Relaxed structures: GeSi7

In GeSi7, a fraction x of the Ge atoms was replaced by Sn. Every composition used one cell of 24 atoms with 3 of these sites, and the atoms and the lattice relaxed.

SnSi7 (Cmm2), relaxed in PBE (VASP):
{"group": "Cmm2", "cell": {"a": 3.952, "b": 9.582, "c": 9.861}, "sites": [["Si", "2a", 0, 0, 0.156], ["Si", "2a", 0, 0, 0.8195], ["Si", "2b", 0, 0.5, 0.6853], ["Si", "4e", 0, 0.1801, 0.9884], ["Si", "4e", 0, 0.3177, 0.5208], ["Sn", "2b", 0, 0.5, 0.3207]]}
